Relaxed structures: SrMg2N2

Biaxial strain was applied to SrMg2N2 in the (0001) plane. Positive strain is tensile. Indices refer to the conventional cell of the ordered crystal (P-3m1). The atoms and the rest of the lattice relaxed, so that the only stress is the imposed one.

SrMg2N2 (P-3m1), -0.8% biaxial strain in the (0001) plane, relaxed in PBEsol (Quantum ESPRESSO):
{"group": "P-3m1", "cell": {"a": 3.576, "c": 6.348}, "sites": [["Mg", "2d", "1/3", "2/3", 0.1327], ["N", "2d", "1/3", "2/3", 0.7775], ["Sr", "1b", 0, 0, 0.5]]}

SrMg2N2 (P-3m1), -0.8% biaxial strain in the (0001) plane, relaxed in LDA (VASP):
{"group": "P-3m1", "cell": {"a": 3.542, "c": 6.285}, "sites": [["Mg", "2d", "1/3", "2/3", 0.1324], ["N", "2d", "1/3", "2/3", 0.7787], ["Sr", "1b", 0, 0, 0.5]]}

SrMg2N2 (P-3m1), -0.8% biaxial strain in the (0001) plane, relaxed in r2SCAN (VASP):
{"group": "P-3m1", "cell": {"a": 3.581, "c": 6.375}, "sites": [["Mg", "2d", "1/3", "2/3", 0.1307], ["N", "2d", "1/3", "2/3", 0.7811], ["Sr", "1b", 0, 0, 0.5]]}

SrMg2N2 (P-3m1), +0.8% biaxial strain in the (0001) plane, relaxed in PBEsol (Quantum ESPRESSO):
{"group": "P-3m1", "cell": {"a": 3.634, "c": 6.29}, "sites": [["Mg", "2d", "1/3", "2/3", 0.132], ["N", "2d", "1/3", "2/3", 0.7778], ["Sr", "1b", 0, 0, 0.5]]}

SrMg2N2 (P-3m1), +0.8% biaxial strain in the (0001) plane, relaxed in LDA (VASP):
{"group": "P-3m1", "cell": {"a": 3.599, "c": 6.227}, "sites": [["Mg", "2d", "1/3", "2/3", 0.1319], ["N", "2d", "1/3", "2/3", 0.7788], ["Sr", "1b", 0, 0, 0.5]]}

SrMg2N2 (P-3m1), +0.8% biaxial strain in the (0001) plane, relaxed in r2SCAN (VASP):
{"group": "P-3m1", "cell": {"a": 3.639, "c": 6.321}, "sites": [["Mg", "2d", "1/3", "2/3", 0.13], ["N", "2d", "1/3", "2/3", 0.7813], ["Sr", "1b", 0, 0, 0.5]]}

SrMg2N2 (P-3m1), +0.8% biaxial strain in the (0001) plane, relaxed in PBE (CP2K):
{"group": "P-3m1", "cell": {"a": 3.705, "c": 6.429}, "sites": [["Mg", "2d", "1/3", "2/3", 0.1333], ["N", "2d", "1/3", "2/3", 0.7774], ["Sr", "1b", 0, 0, 0.5]]}

SrMg2N2 (P-3m1), +1.6% biaxial strain in the (0001) plane, relaxed in PBEsol (Quantum ESPRESSO):
{"group": "P-3m1", "cell": {"a": 3.663, "c": 6.262}, "sites": [["Mg", "2d", "1/3", "2/3", 0.1317], ["N", "2d", "1/3", "2/3", 0.7778], ["Sr", "1b", 0, 0, 0.5]]}

SrMg2N2 (P-3m1), +1.6% biaxial strain in the (0001) plane, relaxed in LDA (VASP):
{"group": "P-3m1", "cell": {"a": 3.628, "c": 6.198}, "sites": [["Mg", "2d", "1/3", "2/3", 0.1316], ["N", "2d", "1/3", "2/3", 0.7787], ["Sr", "1b", 0, 0, 0.5]]}

SrMg2N2 (P-3m1), +1.6% biaxial strain in the (0001) plane, relaxed in r2SCAN (VASP):
{"group": "P-3m1", "cell": {"a": 3.668, "c": 6.295}, "sites": [["Mg", "2d", "1/3", "2/3", 0.1297], ["N", "2d", "1/3", "2/3", 0.7812], ["Sr", "1b", 0, 0, 0.5]]}

SrMg2N2 (P-3m1), +1.6% biaxial strain in the (0001) plane, relaxed in PBE (CP2K):
{"group": "P-3m1", "cell": {"a": 3.734, "c": 6.401}, "sites": [["Mg", "2d", "1/3", "2/3", 0.1331], ["N", "2d", "1/3", "2/3", 0.7774], ["Sr", "1b", 0, 0, 0.5]]}

SrMg2N2 (P-3m1), +1.6% biaxial strain in the (0001) plane, other dimensions held, relaxed in PBEsol (Quantum ESPRESSO):
{"group": "P-3m1", "cell": {"a": 3.663, "c": 6.319}, "sites": [["Mg", "2d", "1/3", "2/3", 0.1317], ["N", "2d", "1/3", "2/3", 0.7783], ["Sr", "1b", 0, 0, 0.5]]}

SrMg2N2 (P-3m1), +1.6% biaxial strain in the (0001) plane, other dimensions held, relaxed in LDA (VASP):
{"group": "P-3m1", "cell": {"a": 3.628, "c": 6.256}, "sites": [["Mg", "2d", "1/3", "2/3", 0.1315], ["N", "2d", "1/3", "2/3", 0.7792], ["Sr", "1b", 0, 0, 0.5]]}

SrMg2N2 (P-3m1), +1.6% biaxial strain in the (0001) plane, other dimensions held, relaxed in r2SCAN (VASP):
{"group": "P-3m1", "cell": {"a": 3.668, "c": 6.348}, "sites": [["Mg", "2d", "1/3", "2/3", 0.1296], ["N", "2d", "1/3", "2/3", 0.7818], ["Sr", "1b", 0, 0, 0.5]]}

SrMg2N2 (P-3m1), +1.6% biaxial strain in the (0001) plane, other dimensions held, relaxed in PBE (CP2K):
{"group": "P-3m1", "cell": {"a": 3.734, "c": 6.457}, "sites": [["Mg", "2d", "1/3", "2/3", 0.1331], ["N", "2d", "1/3", "2/3", 0.7778], ["Sr", "1b", 0, 0, 0.5]]}
